Tetragonal Au4TiS4 from first principles

This crystal was built from Cu4TiS4 (I-42m) by replacing Cu by Au.

How was it computed?
We optimised the atoms and lattice with plane-wave PBEsol in GPAW, keeping the symmetry. We then ran r2SCAN (GPAW) on the result.

Computing times, on virtual CPUs of a shared server
Method | k-points | One run
PBEsol (GPAW) | 8×8×8 | 4.2 min on 8 CPUs
r2SCAN (GPAW) | 8×8×8 | 12 min on 8 CPUs
One run is the wall time to compute the 9-atom cell from scratch, at fixed geometry with those k-points, plus any analysis of its bands, orbitals and charges, which differs between methods.

A machine-learned potential finds that this structure, once disturbed, distorts and gains at least 103 meV per atom. The density of states is a broadened average over interpolated bands, and can be 20% or more from the value at the Fermi level itself. The orbitals' densities at the program's own Fermi level add up to more than the PBEsol density of states. Two such values in three are over 10% too low, and some by half. The formation energy's elemental references include the S8 molecule.

Where are the atoms?
The crystal is tetragonal (I-42m). Its primitive cell in fractional coordinates:
a, b, c = 6.925, 6.925, 6.925 Å; α, β, γ = 130.22°, 130.22°, 73.05°
S 0.8863 0.3589 0
S 0.6411 0.6411 0.5274
S 0.1137 0.1137 0.4726
S 0.3589 0.8863 0
Ti 0 0 0
Au 0.5 0 0.5
Au 0 0.5 0.5
Au 0.2583 0.2583 0
Au 0.7417 0.7417 0

What does the calculation predict?
Property | PBEsol | r2SCAN
Band gap (eV) | 0.00 | 0.23
Formation energy (eV/atom) | −0.268 | n/a
Volume per atom (Å³) | 21.01 | n/a
Density of states at E_F (states/eV per atom) | 0.05 | n/a

It has no band gap in PBEsol, and the states at the Fermi level are mainly Au d and S p. The machine-learned potential MACE-MPA-0 has no result, as it relaxes the crystal to another structure.